Crystal record: BaCaZn2Ga2 (P-3m1)

This crystal was derived from BaMgZn2Ga2 (P-3m1) by replacing Mg by Ca.

r2SCAN: meta-GGA DFT (our DFT code), gave the structure
HSE06: hybrid DFT (our DFT code), relaxed for itself

Computing times, on virtual CPUs of a shared Intel Xeon server
Method | k-points | One run
r2SCAN (our DFT code) | 10×10×5 | 1.7 min on 1 CPU
OFR2 (VASP) | 10×10×5 | not given
r2SCAN+SOC (our DFT code) | 10×10×5 | 2.4 min on 2 CPUs
HSE06 (our DFT code) | 8×8×4 | 1.7 min on 4 CPUs
One run is the wall time to compute the 6-atom cell from scratch, at fixed geometry with those k-points, plus any analysis of its bands, orbitals and charges, which differs between methods.

The plasma energy is the unscreened one, from the bands' slopes on the Fermi surface, which was sampled on a fine grid of its own, and not on the k-mesh. It is not the plasmon's energy, which is shifted by transitions between bands. Among metals that have been measured, Drude fits to optical data mostly come within 10% of such values for simple and noble metals. They are up to about 40% lower for transition metals and their compounds, and lower still for strongly correlated ones. The mean over directions is a root mean square. The resistivity is only the part that phonons cause in a perfect, ordered crystal, by the Boltzmann equation with harmonic phonons and no thermal expansion. In tests, half of 74 compounds measured 1.1 to 2 times r2SCAN's value, or 1.2 to 2.1 times PBEsol's, in part from their defects. A quarter measured more, carbides often several times as much, and a few about a third less than was computed. The mean over directions is the inverse of the mean conductivity, and is near a polycrystal's value. HSE06 tends to make a metal's bands too wide and its moments too large, so a GGA is often nearer to measurement.

The crystal is trigonal (P-3m1). Its primitive cell in POSCAR format:
BaCaZn2Ga2
1.0
4.5751 0 0
-2.2875 3.9622 0
0 0 8.0085
Ca Zn Ga Ba
1 2 2 1
Direct
0 0 0.5
0.3333 0.6667 0.3111
0.6667 0.3333 0.6889
0.3333 0.6667 0.6958
0.6667 0.3333 0.3042
0 0 0

At 0 K, r2SCAN finds no imaginary vibration in a supercell of 192 atoms.

Property | Method and value
Formation energy (eV/atom) | r2SCAN gives −0.454, HSE06 gives −0.400
Volume per atom (Å³) | r2SCAN gives 24.20, HSE06 gives 24.88
Resistivity from phonons at 300 K (mean over directions), in μΩ cm | r2SCAN gives 35.5
Drude plasma energy (mean over directions), in eV | r2SCAN gives 3.61

It has no band gap in r2SCAN. It has none in HSE06 either. PBEsol+D3(BJ) in the program VASP disagrees on the volume per atom, giving 22.31 Å³.